Relaxed structures: HfSiC2

In HfSiC2, one Si atom in 7 was replaced by B, Al or Ga. All runs used one cell of 28 atoms, in which the atoms and the lattice relaxed.

B substituting for Si in HfSiC2 (R3m), 1 in 7, spin-polarized, relaxed in r2SCAN (VASP):
{"group": "R3", "cell": {"a": 8.689, "c": 16.505}, "sites": [["B", "3a", 0, 0, 0.0906], ["C", "3a", 0, 0, 0.1901], ["C", "3a", 0, 0, 0.7239], ["C", "9b", 0.0476, 0.8096, 0.8716], ["C", "9b", 0.0489, 0.8103, 0.3883], ["C", "9b", 0.1421, 0.4284, 0.2047], ["C", "9b", 0.1496, 0.4372, 0.725], ["Hf", "3a", 0, 0, 0.591], ["Hf", "9b", 0.0471, 0.8136, 0.2541], ["Hf", "9b", 0.1442, 0.4297, 0.5929], ["Si", "9b", 0.0497, 0.8086, 0.7575], ["Si", "9b", 0.1416, 0.4251, 0.0906]]}

B substituting for Si in HfSiC2 (R3m), 1 in 7, spin-polarized, relaxed in PBEsol (VASP) (doubtful):
{"group": "R3", "cell": {"a": 8.627, "c": 16.52}, "sites": [["B", "3a", 0, 0, 0.0892], ["C", "3a", 0, 0, 0.1903], ["C", "3a", 0, 0, 0.7239], ["C", "9b", 0.048, 0.8101, 0.8713], ["C", "9b", 0.0501, 0.8109, 0.3885], ["C", "9b", 0.142, 0.4282, 0.2042], ["C", "9b", 0.1534, 0.4421, 0.7255], ["Hf", "3a", 0, 0, 0.5914], ["Hf", "9b", 0.0467, 0.8141, 0.2549], ["Hf", "9b", 0.1441, 0.4294, 0.5937], ["Si", "9b", 0.0506, 0.8086, 0.757], ["Si", "9b", 0.1418, 0.4239, 0.0899]]}

Al substituting for Si in HfSiC2 (R3m), 1 in 7, relaxed in r2SCAN (VASP):
{"group": "R3", "cell": {"a": 8.786, "c": 16.621}, "sites": [["Al", "3a", 0, 0, 0.1973], ["C", "3a", 0, 0, 0.0766], ["C", "3a", 0, 0, 0.5613], ["C", "9b", 0.0457, 0.2359, 0.7485], ["C", "9b", 0.0515, 0.2562, 0.232], ["C", "9b", 0.1397, 0.7093, 0.5627], ["C", "9b", 0.1422, 0.7141, 0.0815], ["Hf", "3a", 0, 0, 0.6946], ["Hf", "9b", 0.0474, 0.238, 0.3625], ["Hf", "9b", 0.1429, 0.7157, 0.6956], ["Si", "9b", 0.042, 0.2354, 0.8621], ["Si", "9b", 0.1451, 0.7151, 0.1951]]}

Ga substituting for Si in HfSiC2 (R3m), 1 in 7, relaxed in r2SCAN (VASP):
{"group": "R3", "cell": {"a": 8.797, "c": 16.617}, "sites": [["C", "3a", 0, 0, 0.2088], ["C", "3a", 0, 0, 0.7249], ["C", "9b", 0.0418, 0.806, 0.3897], ["C", "9b", 0.047, 0.8081, 0.8711], ["C", "9b", 0.1242, 0.4045, 0.7199], ["C", "9b", 0.1431, 0.4311, 0.204], ["Ga", "3a", 0, 0, 0.0859], ["Hf", "3a", 0, 0, 0.5915], ["Hf", "9b", 0.0495, 0.8098, 0.2568], ["Hf", "9b", 0.1426, 0.4288, 0.5899], ["Si", "9b", 0.0473, 0.8119, 0.7577], ["Si", "9b", 0.1401, 0.4327, 0.0905]]}

Ga substituting for Si in HfSiC2 (R3m), 1 in 7, relaxed in PBEsol (VASP):
{"group": "R3", "cell": {"a": 8.75, "c": 16.613}, "sites": [["C", "3a", 0, 0, 0.1321], ["C", "3a", 0, 0, 0.6493], ["C", "9b", 0.0454, 0.2355, 0.3199], ["C", "9b", 0.0529, 0.2612, 0.8037], ["C", "9b", 0.1394, 0.7084, 0.1339], ["C", "9b", 0.1411, 0.7136, 0.6528], ["Ga", "3a", 0, 0, 0.7721], ["Hf", "3a", 0, 0, 0.265], ["Hf", "9b", 0.047, 0.2376, 0.9334], ["Hf", "9b", 0.1434, 0.7164, 0.2665], ["Si", "9b", 0.0408, 0.2339, 0.4337], ["Si", "9b", 0.1444, 0.7133, 0.7665]]}
